Relaxed structures: YScO3

In YScO3, one Sc atom in 8 was replaced by Ti, La or Hf. All runs used one cell of 40 atoms, in which the atoms and the lattice relaxed.

YScO3 (Pnma), relaxed in r2SCAN+D3(BJ)-ATM:
{"group": "Pnma", "cell": {"a": 5.704, "b": 7.886, "c": 5.41}, "sites": [["O", "4c", 0.0564, 0.75, 0.1292], ["O", "8d", 0.1936, 0.5674, 0.6905], ["Sc", "4a", 0, 0, 0], ["Y", "4c", 0.0635, 0.25, 0.4804]]}

Ti substituting for Sc in YScO3 (Pnma), 1 in 8, spin-polarized, relaxed in r2SCAN:
40
Lattice="-5.7216 -0.0044 -5.4215 5.7011 0.0288 -5.3999 -0.0231 -7.8675 0.0177" pbc="T T T"
O 0.262 -1.907 -10.136
O -1.117 -7.386 -9.151
O -1.135 -4.467 -9.147
Y 0.336 -5.909 -8.235
Y -0.391 -1.939 -8.005
O -3.198 -5.892 -7.417
O 2.497 -5.873 -7.405
O 1.087 -3.363 -7.069
O 1.09 -0.505 -7.086
O -1.777 -3.375 -6.435
O 3.949 -3.376 -6.431
O -1.767 -0.507 -6.445
O 3.946 -0.464 -6.417
O -0.355 -5.891 -6.113
Y -3.254 -1.92 -5.499
Y 2.476 -1.94 -5.502
Sc -0.022 -3.922 -5.402
Sc -0.01 0.012 -5.411
Y -2.52 -5.903 -5.301
Y 3.21 -5.923 -5.304
O 0.311 -1.952 -4.691
O -3.99 -7.38 -4.386
O 1.723 -7.337 -4.359
O -3.993 -4.467 -4.373
O 1.733 -4.468 -4.369
O -1.134 -7.338 -3.718
O -1.13 -4.48 -3.735
O -2.541 -1.97 -3.399
O 3.154 -1.951 -3.387
Y 0.347 -5.904 -2.799
Sc -2.872 -3.936 -2.702
Sc 2.839 -3.919 -2.691
Sc -2.861 -0.002 -2.711
Sc 2.851 0.014 -2.7
Y -0.38 -1.934 -2.568
O 1.091 -3.377 -1.657
O 1.073 -0.458 -1.652
O -0.306 -5.936 -0.668
Sc -0.012 -3.934 0.009
Ti 0 0 0

Ti substituting for Sc in YScO3 (Pnma), 1 in 8, spin-polarized, relaxed in PBEsol:
40
Lattice="-5.6921 -0.0053 -5.3887 5.6742 0.0326 -5.37 -0.0264 -7.8198 0.0199" pbc="T T T"
O 0.255 -1.882 -10.079
O -1.118 -7.335 -9.1
O -1.13 -4.442 -9.095
Y 0.338 -5.874 -8.192
Y -0.393 -1.925 -7.953
O -3.185 -5.855 -7.365
O 2.482 -5.832 -7.357
O 1.084 -3.333 -7.024
O 1.089 -0.504 -7.044
O -1.765 -3.344 -6.399
O 3.934 -3.345 -6.397
O -1.752 -0.507 -6.409
O 3.934 -0.451 -6.375
O -0.358 -5.854 -6.082
Y -3.243 -1.899 -5.469
Y 2.461 -1.925 -5.474
Sc -0.022 -3.896 -5.369
Sc -0.009 0.014 -5.379
Y -2.505 -5.868 -5.265
Y 3.199 -5.894 -5.27
O 0.314 -1.939 -4.657
O -3.979 -7.342 -4.364
O 1.708 -7.285 -4.33
O -3.978 -4.447 -4.342
O 1.721 -4.448 -4.34
O -1.134 -7.288 -3.695
O -1.129 -4.459 -3.715
O -2.526 -1.96 -3.382
O 3.141 -1.938 -3.374
Y 0.348 -5.867 -2.786
Sc -2.859 -3.913 -2.684
Sc 2.824 -3.894 -2.675
Sc -2.846 -0.003 -2.694
Sc 2.837 0.016 -2.685
Y -0.382 -1.918 -2.547
O 1.086 -3.351 -1.644
O 1.074 -0.457 -1.639
O -0.299 -5.91 -0.66
Sc -0.013 -3.91 0.01
Ti 0 0 0

Ti substituting for Sc in YScO3 (Pnma), 1 in 8, spin-polarized, relaxed in r2SCAN+D3(BJ)-ATM:
40
Lattice="-5.7124 -0.0038 -5.411 5.6912 0.0292 -5.3888 -0.023 -7.8459 0.0185" pbc="T T T"
O 0.258 -1.9 -10.116
O -1.114 -7.365 -9.131
O -1.132 -4.45 -9.126
Y 0.338 -5.891 -8.217
Y -0.393 -1.934 -7.989
O -3.191 -5.875 -7.402
O 2.494 -5.856 -7.389
O 1.083 -3.356 -7.057
O 1.088 -0.504 -7.073
O -1.775 -3.366 -6.42
O 3.941 -3.369 -6.415
O -1.765 -0.503 -6.43
O 3.939 -0.462 -6.403
O -0.353 -5.874 -6.1
Y -3.251 -1.915 -5.488
Y 2.47 -1.934 -5.491
Sc -0.022 -3.91 -5.391
Sc -0.011 0.013 -5.4
Y -2.514 -5.886 -5.291
Y 3.207 -5.906 -5.293
O 0.309 -1.946 -4.681
O -3.984 -7.359 -4.378
O 1.721 -7.317 -4.351
O -3.985 -4.452 -4.366
O 1.73 -4.454 -4.361
O -1.132 -7.317 -3.708
O -1.127 -4.464 -3.724
O -2.538 -1.965 -3.392
O 3.147 -1.946 -3.379
Y 0.349 -5.886 -2.792
Sc -2.868 -3.925 -2.696
Sc 2.834 -3.908 -2.685
Sc -2.856 -0.002 -2.705
Sc 2.846 0.015 -2.694
Y -0.382 -1.93 -2.564
O 1.088 -3.37 -1.655
O 1.07 -0.455 -1.651
O -0.303 -5.92 -0.665
Sc -0.012 -3.923 0.009
Ti 0 0 0

La substituting for Sc in YScO3 (Pnma), 1 in 8, relaxed in r2SCAN:
40
Lattice="-5.7746 0.0236 -5.4762 5.7493 -0.0545 -5.4496 0.0542 -8.0818 -0.0226" pbc="T T T"
O 0.439 -2.205 -10.101
O -1.123 -4.579 -9.245
O -1.173 -7.335 -9.132
Y 0.395 -5.992 -8.254
Y -0.358 -2.106 -8.028
O -3.263 -6.067 -7.463
O 2.564 -6.079 -7.455
O 1.121 -3.578 -7.156
O 1.079 -0.601 -7.157
O 3.881 -0.745 -6.596
O -1.735 -3.55 -6.538
O 3.989 -3.527 -6.509
O -1.767 -0.605 -6.51
O -0.283 -6.061 -6.137
Y -3.189 -2.118 -5.606
Y 2.496 -2.102 -5.58
Sc 0.014 -4.056 -5.474
Sc -0.013 -0.015 -5.463
Y -2.467 -6.01 -5.368
Y 3.217 -5.995 -5.342
O 0.312 -2.052 -4.812
O 1.796 -7.508 -4.438
O -3.852 -7.368 -4.352
O -3.96 -4.586 -4.439
O 1.764 -4.562 -4.41
O -1.05 -7.511 -3.791
O -1.092 -4.535 -3.793
O -2.535 -2.033 -3.493
O 3.292 -2.046 -3.485
Y 0.387 -6.006 -2.92
Sc 2.902 -4.068 -2.736
Sc -2.86 -4.029 -2.749
Y -0.367 -2.12 -2.694
Sc -2.887 0.012 -2.738
Sc 2.875 -0.027 -2.725
O 1.202 -0.778 -1.816
O 1.152 -3.534 -1.703
O -0.41 -5.908 -0.848
Sc 0.027 -4.041 -0.011
La 0 0 0

La substituting for Sc in YScO3 (Pnma), 1 in 8, relaxed in PBEsol:
40
Lattice="-5.7407 0.0204 -5.4436 5.7166 -0.0557 -5.4183 0.0528 -8.0394 -0.0259" pbc="T T T"
O 0.437 -2.194 -10.04
O -1.116 -4.56 -9.193
O -1.17 -7.29 -9.091
Y 0.396 -5.96 -8.213
Y -0.358 -2.098 -7.979
O 2.549 -6.052 -7.41
O -3.244 -6.039 -7.417
O 1.115 -3.56 -7.116
O 1.084 -0.612 -7.105
O 3.874 -0.761 -6.569
O -1.724 -3.533 -6.503
O 3.965 -3.514 -6.473
O -1.75 -0.614 -6.48
O -0.282 -6.032 -6.108
Y -3.173 -2.113 -5.58
Y 2.48 -2.096 -5.554
Sc 0.014 -4.037 -5.444
Sc -0.012 -0.018 -5.431
Y -2.452 -5.979 -5.334
Y 3.201 -5.962 -5.308
O 0.311 -2.043 -4.78
O 1.778 -7.46 -4.407
O -3.936 -4.561 -4.415
O 1.753 -4.542 -4.385
O -3.845 -7.314 -4.319
O -1.055 -7.462 -3.782
O -1.087 -4.515 -3.772
O -2.52 -2.023 -3.478
O 3.273 -2.036 -3.471
Y 0.386 -5.977 -2.909
Sc -2.844 -4.01 -2.735
Sc 2.885 -4.048 -2.722
Y -0.367 -2.114 -2.674
Sc -2.87 0.01 -2.722
Sc 2.858 -0.028 -2.709
O 1.199 -0.785 -1.796
O 1.145 -3.515 -1.694
O -0.409 -5.88 -0.848
Sc 0.026 -4.02 -0.013
La 0 0 0

La substituting for Sc in YScO3 (Pnma), 1 in 8, relaxed in r2SCAN+D3(BJ)-ATM:
40
Lattice="-5.7668 0.0235 -5.4649 5.7417 -0.0531 -5.4385 0.0533 -8.0533 -0.0217" pbc="T T T"
O 0.439 -2.196 -10.078
O -1.12 -4.561 -9.223
O -1.171 -7.309 -9.111
Y 0.397 -5.971 -8.236
Y -0.36 -2.097 -8.012
O 2.562 -6.058 -7.441
O -3.258 -6.045 -7.449
O 1.118 -3.566 -7.143
O 1.075 -0.594 -7.146
O 3.872 -0.737 -6.578
O -1.735 -3.54 -6.521
O 3.982 -3.514 -6.492
O -1.767 -0.598 -6.494
O -0.28 -6.039 -6.122
Y -3.187 -2.109 -5.593
Y 2.49 -2.093 -5.566
Sc 0.014 -4.041 -5.463
Sc -0.013 -0.015 -5.452
Y -2.462 -5.99 -5.359
Y 3.215 -5.974 -5.332
O 0.309 -2.044 -4.803
O 1.795 -7.485 -4.431
O -3.954 -4.569 -4.433
O 1.763 -4.543 -4.404
O -3.844 -7.345 -4.347
O -1.047 -7.489 -3.779
O -1.089 -4.516 -3.782
O -2.534 -2.025 -3.484
O 3.286 -2.038 -3.476
Y 0.388 -5.986 -2.914
Sc 2.897 -4.053 -2.73
Sc -2.857 -4.015 -2.743
Y -0.369 -2.112 -2.689
Sc -2.883 0.012 -2.732
Sc 2.871 -0.027 -2.719
O 1.199 -0.774 -1.814
O 1.148 -3.522 -1.702
O -0.41 -5.887 -0.848
Sc 0.027 -4.027 -0.011
La 0 0 0

Hf substituting for Sc in YScO3 (Pnma), 1 in 8, relaxed in r2SCAN:
40
Lattice="-5.7305 0.006 -5.4376 5.7413 -0.014 -5.4489 0.014 -7.8984 -0.0059" pbc="T T T"
O 0.341 -1.952 -10.175
O -1.068 -7.365 -9.21
O -1.09 -4.477 -9.194
Y 0.394 -5.872 -8.228
Y -0.373 -1.999 -8.027
O 2.555 -5.939 -7.47
O -3.184 -5.934 -7.449
O 1.098 -3.475 -7.164
O 1.131 -0.563 -7.124
O -1.748 -3.453 -6.467
O 3.969 -3.466 -6.454
O -1.743 -0.575 -6.488
O 4.005 -0.564 -6.464
O -0.318 -5.933 -6.14
Y -3.197 -2.031 -5.536
Y 2.494 -2.015 -5.547
Y 3.222 -5.875 -5.356
Sc 0.012 -3.953 -5.446
Sc 0.005 -0.004 -5.443
Y -2.469 -5.891 -5.345
O 0.343 -1.973 -4.752
O -3.98 -7.343 -4.428
O 1.768 -7.331 -4.405
O 1.773 -4.453 -4.425
O -3.945 -4.441 -4.439
O -1.106 -7.343 -3.768
O -1.073 -4.431 -3.729
O -2.531 -1.967 -3.422
O 3.209 -1.972 -3.443
Y 0.397 -5.908 -2.866
Sc 2.878 -3.956 -2.727
Sc -2.858 -3.946 -2.722
Y -0.369 -2.034 -2.664
Sc -2.865 0.003 -2.719
Sc 2.871 -0.007 -2.724
O 1.115 -3.429 -1.698
O 1.093 -0.541 -1.683
O -0.317 -5.955 -0.718
Sc 0.007 -3.949 -0.003
Hf 0 0 0

Hf substituting for Sc in YScO3 (Pnma), 1 in 8, relaxed in PBEsol:
40
Lattice="-5.7041 0.007 -5.4061 5.7144 -0.0124 -5.4169 0.0136 -7.8521 -0.004" pbc="T T T"
O 0.34 -1.943 -10.108
O -1.067 -7.313 -9.151
O -1.089 -4.452 -9.143
Y 0.395 -5.833 -8.183
Y -0.376 -1.986 -7.975
O -3.171 -5.898 -7.4
O 2.543 -5.902 -7.421
O 1.093 -3.452 -7.121
O 1.127 -0.563 -7.08
O -1.734 -0.573 -6.451
O -1.738 -3.428 -6.431
O 3.953 -3.438 -6.419
O 3.981 -0.561 -6.428
O -0.317 -5.897 -6.106
Y -3.187 -2.017 -5.507
Y 2.477 -2.002 -5.518
Sc 0.012 -3.929 -5.414
Sc 0.005 -0.003 -5.412
Y -2.453 -5.856 -5.309
Y 3.211 -5.841 -5.32
O 0.341 -1.96 -4.721
O -3.957 -7.296 -4.399
O 1.758 -7.284 -4.376
O -3.929 -4.419 -4.408
O 1.762 -4.43 -4.396
O -1.103 -7.294 -3.747
O -1.069 -4.405 -3.706
O -2.519 -1.955 -3.406
O 3.195 -1.96 -3.427
Y 0.4 -5.872 -2.852
Sc -2.845 -3.923 -2.705
Sc 2.864 -3.932 -2.71
Sc -2.852 0.003 -2.703
Sc 2.857 -0.006 -2.708
Y -0.371 -2.025 -2.644
O 1.113 -3.405 -1.684
O 1.091 -0.545 -1.676
O -0.316 -5.914 -0.719
Sc 0.007 -3.926 -0.002
Hf 0 0 0

Hf substituting for Sc in YScO3 (Pnma), 1 in 8, relaxed in r2SCAN+D3(BJ)-ATM:
40
Lattice="-5.7195 0.0055 -5.4258 5.7311 -0.014 -5.438 0.0136 -7.8767 -0.0062" pbc="T T T"
O 0.339 -1.949 -10.155
O -1.064 -7.345 -9.189
O -1.085 -4.462 -9.172
Y 0.395 -5.854 -8.209
Y -0.374 -1.994 -8.011
O 2.554 -5.924 -7.456
O -3.175 -5.919 -7.435
O 1.094 -3.469 -7.152
O 1.129 -0.562 -7.111
O -1.746 -3.448 -6.45
O -1.741 -0.573 -6.472
O 3.961 -3.459 -6.438
O 3.996 -0.562 -6.45
O -0.314 -5.918 -6.126
Y -3.193 -2.027 -5.524
Y 2.486 -2.011 -5.536
Sc 0.013 -3.943 -5.435
Sc 0.006 -0.004 -5.432
Y -2.461 -5.874 -5.334
Y 3.219 -5.858 -5.346
O 0.34 -1.967 -4.744
O -3.971 -7.323 -4.42
O 1.766 -7.312 -4.398
O -3.936 -4.426 -4.432
O 1.772 -4.437 -4.42
O -1.104 -7.324 -3.759
O -1.069 -4.416 -3.718
O -2.528 -1.961 -3.414
O 3.201 -1.966 -3.435
Y 0.399 -5.891 -2.859
Sc -2.853 -3.936 -2.716
Sc 2.872 -3.945 -2.722
Y -0.37 -2.031 -2.661
Sc -2.86 0.003 -2.713
Sc 2.866 -0.007 -2.719
O 1.11 -3.423 -1.698
O 1.089 -0.54 -1.681
O -0.313 -5.937 -0.716
Sc 0.007 -3.938 -0.003
Hf 0 0 0
